Relaxed structures: Tl2O2ClI

Biaxial strain was applied to Tl2O2ClI in the (001) plane. Positive strain is tensile. Indices refer to the conventional cell of the ordered crystal (Pmm2). The atoms and the rest of the lattice relaxed, so that the only stress is the imposed one.

Tl2O2ClI (Pmm2), relaxed in HSE06+D3(BJ) (VASP):
{"group": "Pmm2", "cell": {"a": 3.815, "b": 4.094, "c": 8.647}, "sites": [["Cl", "1c", 0.5, 0, 0.7894], ["I", "1b", 0, 0.5, 0.4932], ["O", "1b", 0, 0.5, 0.0807], ["O", "1c", 0.5, 0, 0.1554], ["Tl", "1a", 0, 0, 0.9976], ["Tl", "1d", 0.5, 0.5, 0.2456]]}

Tl2O2ClI (Pmm2), +1.2% biaxial strain in the (001) plane, relaxed in r2SCAN+D3(BJ) (our DFT code):
{"group": "Pmm2", "cell": {"a": 3.885, "b": 4.213, "c": 8.747}, "sites": [["Cl", "1c", 0.5, 0, 0.7938], ["I", "1b", 0, 0.5, 0.4888], ["O", "1b", 0, 0.5, 0.0822], ["O", "1c", 0.5, 0, 0.1545], ["Tl", "1a", 0, 0, 0.002], ["Tl", "1d", 0.5, 0.5, 0.2405]]}

Tl2O2ClI (Pmm2), +1.2% biaxial strain in the (001) plane, relaxed in rVV10 (our DFT code):
{"group": "Pmm2", "cell": {"a": 3.973, "b": 4.278, "c": 8.655}, "sites": [["Cl", "1c", 0.5, 0, 0.7814], ["I", "1b", 0, 0.5, 0.5018], ["O", "1b", 0, 0.5, 0.0821], ["O", "1c", 0.5, 0, 0.1544], ["Tl", "1a", 0, 0, 0.9965], ["Tl", "1d", 0.5, 0.5, 0.2457]]}

Tl2O2ClI (Pmm2), +1.2% biaxial strain in the (001) plane, relaxed in HSE06+D3(BJ) (VASP):
{"group": "Pmm2", "cell": {"a": 3.862, "b": 4.143, "c": 8.53}, "sites": [["Cl", "1c", 0.5, 0, 0.7888], ["I", "1b", 0, 0.5, 0.494], ["O", "1b", 0, 0.5, 0.0804], ["O", "1c", 0.5, 0, 0.1556], ["Tl", "1a", 0, 0, 0.9987], ["Tl", "1d", 0.5, 0.5, 0.2444]]}

Tl2O2ClI (Pmm2), +2.4% biaxial strain in the (001) plane, relaxed in r2SCAN+D3(BJ) (our DFT code):
{"group": "Pmm2", "cell": {"a": 3.931, "b": 4.263, "c": 8.634}, "sites": [["Cl", "1c", 0.5, 0, 0.7931], ["I", "1b", 0, 0.5, 0.4896], ["O", "1b", 0, 0.5, 0.0817], ["O", "1c", 0.5, 0, 0.155], ["Tl", "1a", 0, 0, 0.0031], ["Tl", "1d", 0.5, 0.5, 0.2393]]}

Tl2O2ClI (Pmm2), +2.4% biaxial strain in the (001) plane, relaxed in rVV10 (our DFT code):
{"group": "Pmm2", "cell": {"a": 4.02, "b": 4.328, "c": 8.528}, "sites": [["Cl", "1c", 0.5, 0, 0.7799], ["I", "1b", 0, 0.5, 0.5033], ["O", "1b", 0, 0.5, 0.0816], ["O", "1c", 0.5, 0, 0.155], ["Tl", "1a", 0, 0, 0.9973], ["Tl", "1d", 0.5, 0.5, 0.2448]]}

Tl2O2ClI (Pmm2), +2.4% biaxial strain in the (001) plane, relaxed in HSE06+D3(BJ) (VASP):
{"group": "Pmm2", "cell": {"a": 3.908, "b": 4.192, "c": 8.414}, "sites": [["Cl", "1c", 0.5, 0, 0.7881], ["I", "1b", 0, 0.5, 0.4949], ["O", "1b", 0, 0.5, 0.0798], ["O", "1c", 0.5, 0, 0.1561], ["Tl", "1a", 0, 0, 0.9998], ["Tl", "1d", 0.5, 0.5, 0.2433]]}

Tl2O2ClI (Pmm2), +3.6% biaxial strain in the (001) plane, relaxed in r2SCAN+D3(BJ) (our DFT code):
{"group": "Pmm2", "cell": {"a": 3.977, "b": 4.312, "c": 8.519}, "sites": [["Cl", "1c", 0.5, 0, 0.7922], ["I", "1b", 0, 0.5, 0.4906], ["O", "1b", 0, 0.5, 0.081], ["O", "1c", 0.5, 0, 0.1558], ["Tl", "1a", 0, 0, 0.0042], ["Tl", "1d", 0.5, 0.5, 0.2381]]}

Tl2O2ClI (Pmm2), +3.6% biaxial strain in the (001) plane, relaxed in rVV10 (our DFT code):
{"group": "Pmm2", "cell": {"a": 4.067, "b": 4.379, "c": 8.399}, "sites": [["Cl", "1c", 0.5, 0, 0.7782], ["I", "1b", 0, 0.5, 0.5051], ["O", "1b", 0, 0.5, 0.0809], ["O", "1c", 0.5, 0, 0.1557], ["Tl", "1a", 0, 0, 0.998], ["Tl", "1d", 0.5, 0.5, 0.2439]]}

Tl2O2ClI (Pmm2), +3.6% biaxial strain in the (001) plane, relaxed in HSE06+D3(BJ) (VASP):
{"group": "Pmm2", "cell": {"a": 3.953, "b": 4.241, "c": 8.294}, "sites": [["Cl", "1c", 0.5, 0, 0.7871], ["I", "1b", 0, 0.5, 0.4959], ["O", "1b", 0, 0.5, 0.079], ["O", "1c", 0.5, 0, 0.1569], ["Tl", "1a", 0, 0, 0.0008], ["Tl", "1d", 0.5, 0.5, 0.2422]]}

Tl2O2ClI (Pmm2), +3.6% biaxial strain in the (001) plane, other dimensions held, relaxed in r2SCAN+D3(BJ) (our DFT code):
{"group": "Pmm2", "cell": {"a": 3.977, "b": 4.312, "c": 8.861}, "sites": [["Cl", "1c", 0.5, 0, 0.8033], ["I", "1b", 0, 0.5, 0.4787], ["O", "1b", 0, 0.5, 0.0833], ["O", "1c", 0.5, 0, 0.1543], ["Tl", "1a", 0, 0, 0.0079], ["Tl", "1d", 0.5, 0.5, 0.2344]]}

Tl2O2ClI (Pmm2), +3.6% biaxial strain in the (001) plane, other dimensions held, relaxed in rVV10 (our DFT code):
{"group": "Pmm2", "cell": {"a": 4.067, "b": 4.379, "c": 8.779}, "sites": [["Cl", "1c", 0.5, 0, 0.7902], ["I", "1b", 0, 0.5, 0.4926], ["O", "1b", 0, 0.5, 0.0836], ["O", "1c", 0.5, 0, 0.1539], ["Tl", "1a", 0, 0, 0.0019], ["Tl", "1d", 0.5, 0.5, 0.2397]]}

Tl2O2ClI (Pmm2), +3.6% biaxial strain in the (001) plane, other dimensions held, relaxed in HSE06+D3(BJ) (VASP):
{"group": "Pmm2", "cell": {"a": 3.953, "b": 4.241, "c": 8.646}, "sites": [["Cl", "1c", 0.5, 0, 0.7983], ["I", "1b", 0, 0.5, 0.4839], ["O", "1b", 0, 0.5, 0.0815], ["O", "1c", 0.5, 0, 0.1554], ["Tl", "1a", 0, 0, 0.0046], ["Tl", "1d", 0.5, 0.5, 0.2383]]}
